Monoclinic LuScTi2O7 from first principles

The starting structure is that of Sc2Si2O7 (C2/m), with Si replaced by Ti and half of the Sc replaced by Lu in one ordered arrangement.

How was it computed?
We optimised the atoms and lattice with plane-wave PBEsol in VASP, keeping the symmetry. For comparison we relaxed it with the machine-learned potential SevenNet-l3i5.

Computing times, on virtual CPUs of a shared server
Method | k-points | Work | Runs | Total CPU time
PBEsol (VASP) | 3×3×3 or 5×5×5 | 3 cells of 11 to 33 atoms, relaxed, some with phonons, elastic constants and permittivity | 72 | 24 h
TPSS (VASP) | 3×3×3 or 5×5×5 | 2 cells of 11 to 22 atoms, relaxed | 10 | 24 h
HSE06 (VASP) | 2×2×2 or 3×3×3 | 2 cells of 11 to 22 atoms, fixed geometry | 2 | 6.5 h
SevenNet-l3i5 | n/a | 3 cells of 11 to 33 atoms, relaxed, some with phonons and elastic constants | 99 | 1.7 min
This crystal was computed as one of a series. A total includes any relaxation, mostly from another method's geometry, and further runs for band edges, spin states, other properties or references, whose cells and meshes can differ.

Where are the atoms?
The crystal is monoclinic (C2). Its primitive cell in fractional coordinates:
a, b, c = 5.555, 5.555, 5.187 Å; α, β, γ = 95.94°, 95.94°, 108.99°
O 0.9527 0.6098 0.7938
O 0.3902 0.0473 0.2062
O 0.0738 0.4076 0.1976
O 0.5924 0.9262 0.8024
O 0.9851 0.0149 0.5
O 0.5702 0.5692 0.2721
O 0.4308 0.4298 0.7279
Sc 0.314 0.686 0
Ti 0.2531 0.2527 0.3971
Ti 0.7473 0.7469 0.6029
Lu 0.6904 0.3096 0

Lu has 6 O at 2.14 to 2.27 Å; Sc has 6 O at 2.06 to 2.19 Å; Ti has 5 O at 1.81 to 2.25 Å.

What does the calculation predict?
Property | PBEsol | SevenNet-l3i5
Formation energy (eV/atom) | −3.388 | n/a
Mean static permittivity | 15.8 | n/a
Bulk modulus (GPa) | 136 | 131
Mean electronic permittivity | 4.51 | n/a
Shear modulus (GPa) | 45 | 44

What is known of its stability?
At 0 K, PBEsol finds no imaginary vibration at the zone centre.